Crystal record: Ta3Nb5N8 (Imm2)

The starting structure is that of NbN (P6_3/mmc), with 3/8 of the Nb replaced by Ta in one ordered arrangement.

Method
PBE: plane-wave DFT (VASP), gave the structure
PET-OMAD-S: machine-learned potential, relaxed for itself
LAK: meta-GGA DFT (VASP), at the PBE geometry

Computing times, on virtual CPUs of a shared server
Method | k-points | One run
PBE (VASP) | 10×10×10 | 3.6 min on 16 CPUs
LAK (VASP) | 10×10×10 | 5.9 min on 16 CPUs
PET-OMAD-S | n/a | under 1 s on 1 CPU
One run is the wall time to compute the 16-atom cell from scratch, at fixed geometry with those k-points, plus any analysis of its bands, orbitals and charges, which differs between methods.

The density of states is a broadened average over interpolated bands, and can be 20% or more from the value at the Fermi level itself.

Structure
data_Ta3Nb5N8
_symmetry_space_group_name_H-M 'Imm2'
_symmetry_Int_Tables_number 44
_cell_length_a 2.979
_cell_length_b 22.362
_cell_length_c 5.157
_cell_angle_alpha 90
_cell_angle_beta 90
_cell_angle_gamma 90
loop_
_atom_site_label
_atom_site_fract_x
_atom_site_fract_y
_atom_site_fract_z
N1 0 0.0629 0.9955
N2 0 0.1872 0.9975
N3 0 0.4378 0.0046
N4 0 0.3124 0.0025
Nb1 0.5 0 0.1657
Nb2 0 0.125 0.3343
Nb3 0 0.2504 0.6669
Ta1 0 0 0.6677
Ta2 0 0.3746 0.3321

Stability
At 0 K, PET-OMAD-S finds no imaginary vibration in a supercell of 64 atoms.

Properties
Method | Formation energy (eV/atom) | Volume per atom (Å³) | Bulk modulus (GPa) | Density of states within 0.4 eV of E_F (states/eV per atom)
PBE | −1.122 | 10.74 | n/a | 0.19
PET-OMAD-S | −1.324 | 10.44 | 302 | n/a
LAK | n/a | n/a | n/a | 0.15

It has no band gap in PBE, and the states at the Fermi level are mainly Nb d and Ta d.